Relaxed structures: K2CdSnS4

Hydrostatic pressure was applied to K2CdSnS4. The atoms and the lattice relaxed at each pressure.

K2CdSnS4 (I-4), relaxed in LDA (GPAW):
{"group": "I-4", "cell": {"a": 7.168, "c": 8.212}, "sites": [["Cd", "2b", 0, 0, 0.5], ["K", "2a", 0, 0, 0], ["K", "2d", 0, 0.5, 0.75], ["S", "8g", 0.1772, 0.7302, 0.3917], ["Sn", "2c", 0, 0.5, 0.25]]}

K2CdSnS4 (I-4), relaxed in r2SCAN+D3(BJ)-ATM (our DFT code):
{"group": "I-4", "cell": {"a": 7.291, "c": 8.464}, "sites": [["Cd", "2b", 0, 0, 0.5], ["K", "2a", 0, 0, 0], ["K", "2d", 0, 0.5, 0.75], ["S", "8g", 0.1734, 0.7278, 0.3899], ["Sn", "2c", 0, 0.5, 0.25]]}

K2CdSnS4 (I-4), relaxed in mBEEF (VASP):
{"group": "I-4", "cell": {"a": 7.274, "c": 8.989}, "sites": [["Cd", "2b", 0, 0, 0.5], ["K", "2a", 0, 0, 0], ["K", "2d", 0, 0.5, 0.75], ["S", "8g", 0.1702, 0.7287, 0.3846], ["Sn", "2c", 0, 0.5, 0.25]]}

K2CdSnS4 (I-4), relaxed in optB88-vdW (CP2K):
{"group": "I-4", "cell": {"a": 7.39, "c": 8.473}, "sites": [["Cd", "2b", 0, 0, 0.5], ["K", "2a", 0, 0, 0], ["K", "2d", 0, 0.5, 0.75], ["S", "8g", 0.176, 0.7264, 0.3933], ["Sn", "2c", 0, 0.5, 0.25]]}

K2CdSnS4 (I-4), at 0.5 GPa, relaxed in r2SCAN (our DFT code):
{"group": "I-4", "cell": {"a": 7.296, "c": 8.478}, "sites": [["Cd", "2b", 0, 0, 0.5], ["K", "2a", 0, 0, 0], ["K", "2d", 0, 0.5, 0.75], ["S", "8g", 0.1731, 0.7277, 0.39], ["Sn", "2c", 0, 0.5, 0.25]]}

K2CdSnS4 (I-4), at 0.5 GPa, relaxed in PBEsol (our DFT code):
{"group": "I-4", "cell": {"a": 7.244, "c": 8.384}, "sites": [["Cd", "2b", 0, 0, 0.5], ["K", "2a", 0, 0, 0], ["K", "2d", 0, 0.5, 0.75], ["S", "8g", 0.175, 0.7293, 0.3913], ["Sn", "2c", 0, 0.5, 0.25]]}

K2CdSnS4 (I-4), at 0.5 GPa, relaxed in LDA (GPAW):
{"group": "I-4", "cell": {"a": 7.161, "c": 8.065}, "sites": [["Cd", "2b", 0, 0, 0.5], ["K", "2a", 0, 0, 0], ["K", "2d", 0, 0.5, 0.75], ["S", "8g", 0.1785, 0.7301, 0.3928], ["Sn", "2c", 0, 0.5, 0.25]]}

K2CdSnS4 (I-4), at 0.5 GPa, relaxed in mBEEF (VASP):
{"group": "I-4", "cell": {"a": 7.276, "c": 8.789}, "sites": [["Cd", "2b", 0, 0, 0.5], ["K", "2a", 0, 0, 0], ["K", "2d", 0, 0.5, 0.75], ["S", "8g", 0.1712, 0.7281, 0.3864], ["Sn", "2c", 0, 0.5, 0.25]]}

K2CdSnS4 (I-4), at 0.5 GPa, relaxed in optB88-vdW (CP2K):
{"group": "I-4", "cell": {"a": 7.379, "c": 8.315}, "sites": [["Cd", "2b", 0, 0, 0.5], ["K", "2a", 0, 0, 0], ["K", "2d", 0, 0.5, 0.75], ["S", "8g", 0.1771, 0.7262, 0.3946], ["Sn", "2c", 0, 0.5, 0.25]]}

K2CdSnS4 (I-4), at 1 GPa, relaxed in r2SCAN (our DFT code):
{"group": "I-4", "cell": {"a": 7.286, "c": 8.331}, "sites": [["Cd", "2b", 0, 0, 0.5], ["K", "2a", 0, 0, 0], ["K", "2d", 0, 0.5, 0.75], ["S", "8g", 0.1744, 0.7276, 0.391], ["Sn", "2c", 0, 0.5, 0.25]]}

K2CdSnS4 (I-4), at 1 GPa, relaxed in PBEsol (our DFT code):
{"group": "I-4", "cell": {"a": 7.237, "c": 8.22}, "sites": [["Cd", "2b", 0, 0, 0.5], ["K", "2a", 0, 0, 0], ["K", "2d", 0, 0.5, 0.75], ["S", "8g", 0.1763, 0.729, 0.3927], ["Sn", "2c", 0, 0.5, 0.25]]}

K2CdSnS4 (I-4), at 1 GPa, relaxed in LDA (GPAW):
{"group": "I-4", "cell": {"a": 7.152, "c": 7.938}, "sites": [["Cd", "2b", 0, 0, 0.5], ["K", "2a", 0, 0, 0], ["K", "2d", 0, 0.5, 0.75], ["S", "8g", 0.1796, 0.7302, 0.3936], ["Sn", "2c", 0, 0.5, 0.25]]}

K2CdSnS4 (I-4), at 1 GPa, relaxed in mBEEF (VASP):
{"group": "I-4", "cell": {"a": 7.279, "c": 8.594}, "sites": [["Cd", "2b", 0, 0, 0.5], ["K", "2a", 0, 0, 0], ["K", "2d", 0, 0.5, 0.75], ["S", "8g", 0.1721, 0.7277, 0.3881], ["Sn", "2c", 0, 0.5, 0.25]]}

K2CdSnS4 (I-4), at 1 GPa, relaxed in optB88-vdW (CP2K):
{"group": "I-4", "cell": {"a": 7.366, "c": 8.179}, "sites": [["Cd", "2b", 0, 0, 0.5], ["K", "2a", 0, 0, 0], ["K", "2d", 0, 0.5, 0.75], ["S", "8g", 0.1783, 0.7262, 0.3956], ["Sn", "2c", 0, 0.5, 0.25]]}

K2CdSnS4 (I-4), at 2 GPa, relaxed in r2SCAN (our DFT code):
{"group": "I-4", "cell": {"a": 7.263, "c": 8.091}, "sites": [["Cd", "2b", 0, 0, 0.5], ["K", "2a", 0, 0, 0], ["K", "2d", 0, 0.5, 0.75], ["S", "8g", 0.1767, 0.7278, 0.3925], ["Sn", "2c", 0, 0.5, 0.25]]}

K2CdSnS4 (I-4), at 2 GPa, relaxed in PBEsol (our DFT code):
{"group": "I-4", "cell": {"a": 7.214, "c": 7.969}, "sites": [["Cd", "2b", 0, 0, 0.5], ["K", "2a", 0, 0, 0], ["K", "2d", 0, 0.5, 0.75], ["S", "8g", 0.1788, 0.7293, 0.3941], ["Sn", "2c", 0, 0.5, 0.25]]}

K2CdSnS4 (I-4), at 2 GPa, relaxed in LDA (GPAW):
{"group": "I-4", "cell": {"a": 7.129, "c": 7.737}, "sites": [["Cd", "2b", 0, 0, 0.5], ["K", "2a", 0, 0, 0], ["K", "2d", 0, 0.5, 0.75], ["S", "8g", 0.1819, 0.7306, 0.3944], ["Sn", "2c", 0, 0.5, 0.25]]}

K2CdSnS4 (I-4), at 2 GPa, relaxed in r2SCAN+D3(BJ)-ATM (our DFT code):
{"group": "I-4", "cell": {"a": 7.245, "c": 7.965}, "sites": [["Cd", "2b", 0, 0, 0.5], ["K", "2a", 0, 0, 0], ["K", "2d", 0, 0.5, 0.75], ["S", "8g", 0.1783, 0.7281, 0.393], ["Sn", "2c", 0, 0.5, 0.25]]}

K2CdSnS4 (I-4), at 2 GPa, relaxed in mBEEF (VASP):
{"group": "I-4", "cell": {"a": 7.263, "c": 8.352}, "sites": [["Cd", "2b", 0, 0, 0.5], ["K", "2a", 0, 0, 0], ["K", "2d", 0, 0.5, 0.75], ["S", "8g", 0.174, 0.7275, 0.3899], ["Sn", "2c", 0, 0.5, 0.25]]}

K2CdSnS4 (I-4), at 2 GPa, relaxed in optB88-vdW (CP2K):
{"group": "I-4", "cell": {"a": 7.336, "c": 7.965}, "sites": [["Cd", "2b", 0, 0, 0.5], ["K", "2a", 0, 0, 0], ["K", "2d", 0, 0.5, 0.75], ["S", "8g", 0.1805, 0.7264, 0.3969], ["Sn", "2c", 0, 0.5, 0.25]]}
